Relaxed structures: Mg2Rh

One point defect at a time was put into Mg2Rh: Mg vacancy (12-fold site); N interstitial; O interstitial. The perfect cell has 36 atoms. Its lattice was held, and the atoms relaxed.

Mg2Rh (Cmcm), relaxed in PBEsol:
{"group": "Cmcm", "cell": {"a": 3.176, "b": 13.636, "c": 4.476}, "sites": [["Mg", "4c", 0, 0.0623, 0.25], ["Mg", "4c", 0, 0.2582, 0.75], ["Rh", "4c", 0, 0.3977, 0.25]]}

A neutral Mg vacancy (12-fold site) in Mg2Rh (Cmcm), 36-atom cell, relaxed in r2SCAN:
{"group": "Imm2", "cell": {"a": 8.967, "b": 9.617, "c": 13.603}, "sites": [["Mg", "2a", 0, 0, 0.696], ["Mg", "2b", 0, 0.5, 0.1929], ["Mg", "2b", 0, 0.5, 0.8696], ["Mg", "4c", 0.2367, 0, 0.8794], ["Mg", "4c", 0.2485, 0.5, 0.0658], ["Mg", "4d", 0, 0.158, 0.1933], ["Mg", "4d", 0, 0.1873, 0.8742], ["Mg", "4d", 0, 0.3262, 0.6843], ["Mg", "4d", 0, 0.3433, 0.3743], ["Mg", "8e", 0.2176, 0.1477, 0.3752], ["Mg", "8e", 0.2481, 0.1725, 0.0573], ["Rh", "2a", 0, 0, 0.0222], ["Rh", "2b", 0, 0.5, 0.5279], ["Rh", "4c", 0.2352, 0.5, 0.7156], ["Rh", "4d", 0, 0.1572, 0.5227], ["Rh", "4d", 0, 0.339, 0.0315], ["Rh", "8e", 0.2469, 0.3289, 0.2281]]}

A neutral Mg vacancy (12-fold site) in Mg2Rh (Cmcm), 36-atom cell, relaxed in PBEsol:
{"group": "Imm2", "cell": {"a": 8.951, "b": 9.527, "c": 13.636}, "sites": [["Mg", "2a", 0, 0, 0.6953], ["Mg", "2b", 0, 0.5, 0.1921], ["Mg", "2b", 0, 0.5, 0.868], ["Mg", "4c", 0.2369, 0, 0.8808], ["Mg", "4c", 0.2484, 0.5, 0.0664], ["Mg", "4d", 0, 0.158, 0.1932], ["Mg", "4d", 0, 0.1872, 0.8729], ["Mg", "4d", 0, 0.326, 0.6834], ["Mg", "4d", 0, 0.3433, 0.373], ["Mg", "8e", 0.217, 0.1474, 0.376], ["Mg", "8e", 0.248, 0.1725, 0.058], ["Rh", "2a", 0, 0, 0.0216], ["Rh", "2b", 0, 0.5, 0.5273], ["Rh", "4c", 0.2348, 0.5, 0.7162], ["Rh", "4d", 0, 0.1561, 0.522], ["Rh", "4d", 0, 0.3392, 0.0304], ["Rh", "8e", 0.2471, 0.329, 0.229]]}

A neutral N interstitial in Mg2Rh (Cmcm), 36-atom cell, relaxed in r2SCAN:
37
Lattice="0 0 8.967 4.8085 6.8016 4.4835 -4.8085 6.8016 4.4835" pbc="T T T"
Mg -1.6 3.286 3.331
Mg 1.603 3.327 3.304
Mg 0.013 0.882 3.384
Mg -0.004 3.464 5.591
Mg -1.551 6.011 5.639
Rh -3.206 8.194 5.618
Mg 1.603 5.866 5.7
Rh 0.026 8.18 5.68
Rh 3.18 8.18 5.68
Mg -1.732 3.302 7.797
Mg 1.603 3.353 7.831
Mg 1.603 7.603 7.848
Mg -0.003 10.088 7.814
Mg -0.001 0.887 7.874
Rh -0.054 5.413 7.888
Rh 3.26 5.413 7.888
Rh -3.206 5.523 7.896
Mg -1.616 7.684 7.867
Mg -0.043 3.463 10.023
Mg 1.603 10.601 9.974
Mg 1.603 5.874 10.132
Mg -1.57 5.963 10.122
Rh -3.206 8.161 10.099
Rh 0.105 8.213 10.055
Rh 3.1 8.213 10.055
Mg -1.599 10.266 10.074
Mg -0.052 12.812 10.123
N 1.603 9.055 11.227
Rh -3.206 5.44 12.335
Mg 0.129 10.104 12.281
Rh -0.016 5.402 12.383
Rh 3.221 5.402 12.383
Mg -1.602 7.689 12.357
Mg 1.603 7.553 12.542
Mg -1.56 10.264 14.507
Mg 1.603 10.344 14.594
Mg -0.033 12.765 14.606

A neutral N interstitial in Mg2Rh (Cmcm), 36-atom cell, relaxed in PBEsol:
37
Lattice="0 0 8.951 4.7633 6.8181 4.4755 -4.7633 6.8181 4.4755" pbc="T T T"
Mg -1.594 3.268 3.334
Mg 1.588 3.309 3.312
Mg 0.012 0.871 3.372
Mg -0.008 3.501 5.589
Mg -1.536 6.042 5.625
Rh -3.176 8.232 5.603
Mg 1.588 5.893 5.686
Rh 0.029 8.221 5.663
Rh 3.146 8.221 5.663
Mg -1.708 3.283 7.798
Mg 1.588 3.336 7.824
Mg 1.588 7.602 7.83
Mg -1.6 7.689 7.848
Mg 0.006 10.086 7.81
Mg -0.003 0.876 7.854
Rh -0.056 5.409 7.871
Rh 3.231 5.409 7.871
Rh -3.176 5.514 7.878
Mg -0.04 3.501 10.02
Rh 0.098 8.246 10.03
Rh 3.077 8.246 10.03
Mg 1.588 10.655 9.978
Mg 1.588 5.904 10.113
Mg -1.559 5.994 10.1
Rh -3.176 8.2 10.076
Mg -1.58 10.319 10.064
Mg -0.052 12.861 10.1
N 1.588 9.058 11.186
Rh -3.176 5.442 12.312
Mg -1.585 7.694 12.33
Mg 0.12 10.101 12.274
Rh -0.02 5.396 12.356
Rh 3.195 5.396 12.356
Mg 1.588 7.552 12.511
Mg -1.548 10.319 14.496
Mg 1.588 10.399 14.568
Mg -0.029 12.813 14.576

A neutral O interstitial in Mg2Rh (Cmcm), 36-atom cell, relaxed in r2SCAN:
{"group": "Imm2", "cell": {"a": 8.967, "b": 9.617, "c": 13.603}, "sites": [["Mg", "2a", 0, 0, 0.2036], ["Mg", "2a", 0, 0, 0.8712], ["Mg", "2b", 0, 0.5, 0.3715], ["Mg", "2b", 0, 0.5, 0.6922], ["Mg", "4c", 0.2295, 0, 0.3713], ["Mg", "4c", 0.2469, 0, 0.0676], ["Mg", "4d", 0, 0.1641, 0.6908], ["Mg", "4d", 0, 0.1953, 0.3713], ["Mg", "4d", 0, 0.3358, 0.1871], ["Mg", "4d", 0, 0.338, 0.8732], ["Mg", "8e", 0.2428, 0.1624, 0.884], ["Mg", "8e", 0.2496, 0.1648, 0.5606], ["O", "2a", 0, 0, 0.3619], ["Rh", "2a", 0, 0, 0.5319], ["Rh", "2b", 0, 0.5, 0.0273], ["Rh", "4c", 0.2497, 0, 0.7263], ["Rh", "4d", 0, 0.1637, 0.0281], ["Rh", "4d", 0, 0.3367, 0.5296], ["Rh", "8e", 0.2427, 0.3242, 0.7251]]}

A neutral O interstitial in Mg2Rh (Cmcm), 36-atom cell, relaxed in PBEsol:
{"group": "Imm2", "cell": {"a": 8.951, "b": 9.527, "c": 13.636}, "sites": [["Mg", "2a", 0, 0, 0.2032], ["Mg", "2a", 0, 0, 0.8676], ["Mg", "2b", 0, 0.5, 0.3686], ["Mg", "2b", 0, 0.5, 0.6916], ["Mg", "4c", 0.2306, 0, 0.3734], ["Mg", "4c", 0.2469, 0, 0.0696], ["Mg", "4d", 0, 0.1646, 0.6892], ["Mg", "4d", 0, 0.1974, 0.3683], ["Mg", "4d", 0, 0.3358, 0.185], ["Mg", "4d", 0, 0.3372, 0.871], ["Mg", "8e", 0.2428, 0.1619, 0.887], ["Mg", "8e", 0.2493, 0.1646, 0.5615], ["O", "2a", 0, 0, 0.3641], ["Rh", "2a", 0, 0, 0.5304], ["Rh", "2b", 0, 0.5, 0.025], ["Rh", "4c", 0.2497, 0, 0.7279], ["Rh", "4d", 0, 0.1627, 0.0265], ["Rh", "4d", 0, 0.3375, 0.5281], ["Rh", "8e", 0.2434, 0.3232, 0.7267]]}
